Crystal record: Na2InSbIBr5 (P1)

This crystal was derived from Na2InBiI6 (R3) by replacing Bi by Sb, then replacing 83.3% of the I by Br in an ordered pattern.

Method
We optimised the atoms and lattice with plane-wave r2SCAN in our DFT code. We then ran G0W0@r2SCAN (VASP) on the result.

Computing times, on virtual CPUs of a shared AMD EPYC server
Method | k-points | One run
r2SCAN (our DFT code) | 4×4×4 | 2.7 min on 1 CPU
MS2 (GPAW) | 4×4×4 | not given
HSE06 (our DFT code) | 2×2×2 | 53 s on 1 CPU
DSH (our DFT code) | 2×2×2 | 81 s on 1 CPU
G0W0@r2SCAN (VASP) | 2×2×2 | not given
evGW0@PBEsol (VASP) | 2×2×2 | not given
One run is the wall time to compute the 10-atom cell from scratch, at fixed geometry with those k-points, plus any analysis of its bands, orbitals and charges, which differs between methods. One run of DSH (our DFT code) leaves out the run for its permittivity.

The G0W0@r2SCAN gap is rough, as its basis and k-mesh aren't fully converged. Spin-orbit coupling is left out of the properties listed below, though the crystal holds I and Sb. The formation energy's elemental references include the Br2 molecule and the I2 molecule.

Properties
Property | Method and value
Band gap (eV) | r2SCAN gives 1.96, G0W0@r2SCAN gives 3.03
Formation energy (eV/atom) | r2SCAN gives −1.185
Volume per atom (Å³) | r2SCAN gives 34.69

In r2SCAN the gap is nearly direct; the valence edge is mainly Br p and In s. The self-consistent evGW0@PBEsol in the program VASP gives a band gap of 2.99 eV. Local-orbital LDA in the program SIESTA disagrees on the volume per atom, giving 30.39 Å³.

Stability
At 0 K, r2SCAN finds no imaginary vibration at the zone centre. Its r2SCAN energy of mixing from Na2InSbI6 and Na2InSbBr6 in the R3 structure is +6 meV/atom.

Structure
data_Na2InSbIBr5
_symmetry_space_group_name_H-M 'P1'
_symmetry_Int_Tables_number 1
_cell_length_a 7.493
_cell_length_b 7.544
_cell_length_c 8.133
_cell_angle_alpha 63.11
_cell_angle_beta 64.67
_cell_angle_gamma 61.49
loop_
_atom_site_label
_atom_site_fract_x
_atom_site_fract_y
_atom_site_fract_z
Na1 0.976 0.0051 0.0159
Na2 0.5281 0.5108 0.4397
In1 0.8421 0.8115 0.5566
Br1 0.937 0.5756 0.2574
Br2 0.2481 0.9265 0.241
Br3 0.581 0.2263 0.2584
Br4 0.1274 0.3681 0.78
Br5 0.6905 0.1391 0.7871
I1 0.3744 0.7368 0.7629
Sb1 0.3198 0.3245 0.0282